Relaxed structures: WS3

The crystal structure of WS3 was changed from P4/nmm to P-421m, P4/ncc, P6/mmm or Pm-3m. The composition was held, and the atoms and the lattice relaxed within each structure's symmetry.

WS3 (P-421m), unstable to distortion according to a learned potential, relaxed in LDA (SIESTA):
{"group": "P-42_1m", "cell": {"a": 10.969, "c": 3.728}, "sites": [["S", "4e", 0.1466, 0.6466, 0.4995], ["S", "8f", 0.0769, 0.2032, 0.0006], ["W", "4e", 0.2315, 0.7315, 0.9994]]}
